K2Hg2AsSb (P4mm)

K2Hg2AsSb was modelled from K2Cd2AsSb (P4mm) by replacing Cd by Hg.

How was it computed?
We optimised the atoms and lattice with plane-wave r2SCAN in VASP, keeping the symmetry. We then ran LDA (Quantum ESPRESSO) on the result. For comparison we relaxed it with PBEsol (VASP) and the machine-learned potential PET-OMAD-S.

Computing times, on virtual CPUs of a shared Intel Xeon server
Method | k-points | One run
r2SCAN (VASP) | 8×8×5 | not given
r2SCAN (GPAW) | 8×8×5 | 2.9 min on 8 CPUs
PBEsol (VASP) | 8×8×5 | not given
LDA (Quantum ESPRESSO) | 8×8×5 | not given
v2-sregTM (VASP) | 8×8×5 | not given
SCAN (VASP) | 8×8×5 | not given
HSE06 (VASP) | 5×5×3 | not given
PET-OMAD-S | n/a | under 1 s on 1 CPU
One run is the wall time to compute the 6-atom cell from scratch, at fixed geometry with those k-points, plus any analysis of its bands, orbitals and charges, which differs between methods.

The density of states is a broadened average over interpolated bands, and can be 20% or more from the value at the Fermi level itself.

What does the calculation predict?
Formation energy (eV/atom): r2SCAN gives −0.345, PBEsol gives −0.283, PET-OMAD-S gives −0.294
Volume per atom (Å³): r2SCAN gives 30.49, PBEsol gives 29.57, PET-OMAD-S gives 29.54
Bulk modulus (GPa): PET-OMAD-S gives 23
Density of states at E_F (states/eV per atom): r2SCAN gives 0.15, PBEsol gives 0.18, LDA gives 0.22

It has no band gap in r2SCAN. With 11×11×6 k-points in place of 8×8×5, r2SCAN gives a density of states at E_F of 0.22 states/eV per atom.

What is known of its stability?
At 0 K, PET-OMAD-S finds no imaginary vibration in a supercell of 48 atoms.

Where are the atoms?
data_K2Hg2AsSb
_symmetry_space_group_name_H-M 'P4mm'
_symmetry_Int_Tables_number 99
_cell_length_a 4.794
_cell_length_b 4.794
_cell_length_c 7.961
_cell_angle_alpha 90
_cell_angle_beta 90
_cell_angle_gamma 90
loop_
_atom_site_label
_atom_site_fract_x
_atom_site_fract_y
_atom_site_fract_z
K1 0 0 0.9871
K2 0.5 0.5 0.3204
As1 0.5 0.5 0.8695
Hg1 0 0.5 0.6681
Sb1 0 0 0.4478